Rb2ScRuO6 (Fm-3m)

This crystal was modelled from K2ScRuO6 (Fm-3m) by replacing K by Rb.

Method
PBEsol: plane-wave DFT (Quantum ESPRESSO), gave the structure
MACE-MPA-0: machine-learned potential, relaxed for itself
r2SCAN: meta-GGA DFT (VASP), relaxed for itself

Computing times, on virtual CPUs of a shared Intel Xeon server
Method | k-points | One run
PBEsol (Quantum ESPRESSO) | 6×6×6 | 2.6 min on 1 CPU
r2SCAN (VASP) | 6×6×6 | not given
MS0 (VASP) | 6×6×6 | not given
MACE-MPA-0 | n/a | under 1 s on 1 CPU
PBEsol+DMFT (w2dynamics) | 12×12×12 | not given
One run is the wall time to compute the 10-atom cell from scratch, at fixed geometry with those k-points, plus any analysis of its bands, orbitals and charges, which differs between methods. DMFT's k-points and times are for primitive cells, which can have fewer atoms, and one run covers its bands and all the iterations of its loop.

The density of states is a broadened average over interpolated bands, and can be 20% or more from the value at the Fermi level itself.

Structure
The crystal is cubic (Fm-3m). Its primitive cell in fractional coordinates:
a, b, c = 5.67, 5.67, 5.67 Å; α, β, γ = 60°, 60°, 60°
O 0.7358 0.2642 0.2642
O 0.2642 0.7358 0.7358
O 0.2642 0.7358 0.2642
O 0.7358 0.2642 0.7358
O 0.2642 0.2642 0.7358
O 0.7358 0.7358 0.2642
Rb 0.25 0.25 0.25
Rb 0.75 0.75 0.75
Sc 0 0 0
Ru 0.5 0.5 0.5

Stability
At 0 K, PBEsol in the program VASP finds no imaginary vibration at the zone centre.

Properties
Formation energy (eV/atom): PBEsol gives −1.809, MACE-MPA-0 gives −1.825, r2SCAN gives −1.905
Volume per atom (Å³): PBEsol gives 12.89, MACE-MPA-0 gives 13.59, r2SCAN gives 13.15
Bulk modulus (GPa): PBEsol gives 140, MACE-MPA-0 gives 124, r2SCAN gives 140
Density of states at E_F (states/eV per atom): PBEsol gives 0.41, r2SCAN gives 0.44
Shear modulus (GPa): PBEsol gives 83, MACE-MPA-0 gives 67, r2SCAN gives 84
Debye temperature from elasticity (K): PBEsol gives 556, MACE-MPA-0 gives 504, r2SCAN gives 564

It has no band gap in PBEsol, and the states at the Fermi level are mainly O p and Ru d. The hybrid HSE06 in the program VASP has no result, as it failed a test of convergence. Dynamical mean-field theory (PBEsol+DMFT in w2dynamics; U = 4.8 eV and J = 0.62 eV on Ru d; a static U of 8 eV on O p) describes the paramagnet at 600 K. Such results depend on U and J, and some true Mott insulators stay metals. The paramagnet is a Fermi liquid. It has a mass enhancement of 1.2 and no large unscreened d moment.